Relaxed structures: PdTaF6

Sheets with different numbers of (100) layers were taken from layered PdTaF6, stacked as in the bulk. Indices refer to the conventional cell of the ordered crystal (C2/m). Each sheet stands free in vacuum, and its atoms and in-plane lattice relaxed.

PdTaF6 (C2/m), relaxed in rVV10:
{"group": "C2/m", "cell": {"a": 7.995, "b": 6.05, "c": 5.357, "beta": 110.43}, "sites": [["F", "4i", 0.2334, 0.5, 0.4755], ["F", "8j", 0.0749, 0.2744, 0.7757], ["Pd", "2a", 0, 0, 0], ["Ta", "2d", 0, 0.5, 0.5]]}

A sheet of PdTaF6 (C2/m), 1 layer, relaxed in r2SCAN+D3(BJ):
8
Lattice="4.9333 0 0 0 5.809 0 0 0 16.4981" pbc="T T F"
F 3.597 2.904 6.748
F 1.371 1.532 7.456
F 1.371 4.277 7.456
Pd 0 0 8.249
Ta 2.467 2.904 8.249
F 3.562 1.532 9.042
F 3.562 4.277 9.042
F 1.337 2.904 9.75

A sheet of PdTaF6 (C2/m), 1 layer, relaxed in rVV10:
8
Lattice="4.9861 0 0 0 5.9013 0 0 0 16.4981" pbc="T T F"
F 3.629 2.951 6.722
F 1.379 1.56 7.447
F 1.379 4.341 7.447
Pd 0 0 8.249
Ta 2.493 2.951 8.249
F 3.607 1.56 9.051
F 3.607 4.341 9.051
F 1.357 2.951 9.776

A sheet of PdTaF6 (C2/m), 2 layers, relaxed in r2SCAN+D3(BJ):
16
Lattice="5.2201 0 0 0 5.8984 0 0 0 20.2439" pbc="T T F"
F 3.586 2.949 6.531
F 1.49 1.582 7.575
F 1.49 4.317 7.575
Pd 0.088 0 8.235
Ta 2.697 2.949 8.18
F 3.911 1.598 8.815
F 3.911 4.301 8.815
F 1.834 2.949 9.866
F 2.027 0 10.378
F 5.17 1.351 11.429
F 5.17 4.547 11.429
Pd 3.773 2.949 12.009
Ta 1.164 0 12.064
F 2.371 1.367 12.669
F 2.371 4.531 12.669
F 0.274 0 13.713

A sheet of PdTaF6 (C2/m), 2 layers, relaxed in rVV10:
16
Lattice="5.2317 0 0 0 5.9751 0 0 0 20.2439" pbc="T T F"
F 3.671 2.988 6.503
F 1.522 1.604 7.509
F 1.522 4.372 7.509
Pd 0.117 0 8.198
Ta 2.732 2.988 8.153
F 3.944 1.613 8.821
F 3.944 4.362 8.821
F 1.823 2.988 9.844
F 2.047 0 10.4
F 5.157 1.374 11.423
F 5.157 4.601 11.423
Pd 3.753 2.988 12.046
Ta 1.137 0 12.091
F 2.348 1.384 12.735
F 2.348 4.591 12.735
F 0.199 0 13.74
